Computed properties of Ti5Tl3 (Cmmm)

Ti5Tl3 was modelled from Ti5In3 (Cmmm) by replacing In by Tl.

Method
Structure relaxed by PBEsol in the program VASP. Relaxed separately: the machine-learned potential PET-OMat-S.

Computing times, on virtual CPUs of a shared AMD EPYC server
Method | k-points | One run
PBEsol (VASP) | 7×7×9 | 3.8 min on 8 CPUs
PET-OMat-S | n/a | under 1 s on 1 CPU
One run is the wall time to compute the 8-atom cell from scratch, at fixed geometry with those k-points, plus any analysis of its bands, orbitals and charges, which differs between methods.

A machine-learned potential finds that this structure, once disturbed, distorts and gains at least 10 meV per atom. The density of states is a broadened average over interpolated bands, and can be 20% or more from the value at the Fermi level itself. The spins were started parallel, and another order may lie lower.

Structure
The crystal is orthorhombic, Cmmm (No. 65), with a = 7.751 Å, b = 8.869 Å, c = 4.291 Å. Its sites are Ti 2a (0, 0, 0), 4e (1/4, 1/4, 0), 4h (0.249, 0, 1/2); Tl 2b (0, 1/2, 0), 4j (0, 0.235, 1/2).

Stability
At 0 K, PET-OMat-S finds it unstable, with imaginary vibration in a supercell of 64 atoms (down to 26i cm⁻¹). In PBEsol it is unstable against its elements.

Properties
Formation energy (eV/atom): PBEsol gives 0.024, PET-OMat-S gives 0.092
Spin moment per atom (μB): PBEsol gives 0.09
Volume per atom (Å³): PBEsol gives 18.44, PET-OMat-S gives 19.31
Bulk modulus (GPa): PET-OMat-S gives 94
Density of states at E_F (states/eV per atom): PBEsol gives 1.24

It has no band gap in PBEsol, and the states at the Fermi level are mainly Ti d.